IrNi4CuAl4 (Cm)

The starting structure is that of NiAl (Cmmm), with 1/5 of the Ni replaced by Ir and 1/5 of the Al replaced by Cu in one ordered arrangement.

Method
PBEsol: plane-wave DFT (VASP), gave the structure
PET-OMat-S: machine-learned potential, relaxed for itself

Computing times, on virtual CPUs of a shared Intel Xeon server
Method | k-points | One run
PBEsol (VASP) | 9×9×7 | not given
rSCAN (Quantum ESPRESSO) | 9×9×7 | 42 min on 16 CPUs
PET-OMat-S | n/a | under 1 s on 1 CPU
One run is the wall time to compute the 10-atom cell from scratch, at fixed geometry with those k-points, plus any analysis of its bands, orbitals and charges, which differs between methods.

The properties listed below are for a state with no moment on Ni. The density of states is a broadened average over interpolated bands, and can be 20% or more from the value at the Fermi level itself.

Structure
The crystal is monoclinic (Cm). Its primitive cell in POSCAR format:
IrNi4CuAl4
1.0
2.6222 1.9379 -6.1592
2.6222 -1.9379 -6.1592
-5.0208 0 -0.0001
Al Ni Cu Ir
4 4 1 1
Direct
0.9975 0.9975 0.014
0.3943 0.3943 0.5902
0.7987 0.7987 0.1688
0.6054 0.6054 0.4321
0.9942 0.9942 0.5047
0.4061 0.4061 0.1042
0.8034 0.8034 0.6777
0.2014 0.2014 0.2971
0.2052 0.2052 0.7944
0.5938 0.5938 0.9168

Stability
At 0 K, PET-OMat-S finds no imaginary vibration in a supercell of 80 atoms.

Properties
Formation energy (eV/atom): PBEsol gives −0.593, PET-OMat-S gives −0.582
Volume per atom (Å³): PBEsol gives 11.99, PET-OMat-S gives 12.32
Bulk modulus (GPa): PET-OMat-S gives 170
Density of states at E_F (states/eV per atom): PBEsol gives 0.42

It has no band gap in PBEsol.